InAl2Ga3N6 (Pm)

InAl2Ga3N6 was built from InGa5N6 (Pm; itself made from GaN by substitution) by replacing 40% of the Ga by Al in an ordered pattern.

Method
We optimised the atoms and lattice with plane-wave PBE in VASP, keeping the symmetry. We then ran the hybrid HSE06@PBE (GPAW) on the result. For comparison we relaxed it with the machine-learned potential PET-MAD-S 1.6.

Computing times, on virtual CPUs of a shared server
Method | k-points | One run
PBE (VASP) | 5×9×4 | not given
TPSS (VASP) | 5×9×4 | not given
HSE06@PBE (GPAW) | 3×5×2 | 4.2 min on 2 CPUs
PET-MAD-S 1.6 | n/a | under 1 s on 1 CPU
One run is the wall time to compute the 12-atom cell from scratch, at fixed geometry with those k-points, plus any analysis of its bands, orbitals and charges, which differs between methods.

Structure
data_InAl2Ga3N6
_symmetry_space_group_name_H-M 'Pm'
_symmetry_Int_Tables_number 6
_cell_length_a 5.618
_cell_length_b 3.236
_cell_length_c 7.937
_cell_angle_alpha 90
_cell_angle_beta 90.05
_cell_angle_gamma 90
loop_
_atom_site_label
_atom_site_fract_x
_atom_site_fract_y
_atom_site_fract_z
N1 0.6578 0 0.0574
N2 0.3059 0 0.4177
N3 0.0028 0 0.7563
N4 0.1774 0.5 0.091
N5 0.8613 0.5 0.429
N6 0.4966 0.5 0.7496
Ga1 0.0051 0 0.0024
Ga2 0.329 0 0.6659
Al1 0.4965 0.5 0.9909
Al2 0.167 0.5 0.3361
Ga3 0.8362 0.5 0.6743
In1 0.6643 0 0.3294

Properties
Property | Method and value
Band gap (eV) | PBE gives 1.49, HSE06@PBE gives 2.66
Formation energy (eV/atom) | PBE gives −0.640, PET-MAD-S 1.6 gives −0.863
Volume per atom (Å³) | PBE gives 12.02, PET-MAD-S 1.6 gives 11.68
Bulk modulus (GPa) | PET-MAD-S 1.6 gives 188
Harmonic-mean electron mass (m_e) | PBE gives 0.174

In PBE the gap is direct; the valence edge is mainly N p; the conduction edge is mainly N s and Ga s.

Stability
At 0 K, PET-MAD-S 1.6 finds no imaginary vibration in a supercell of 24 atoms.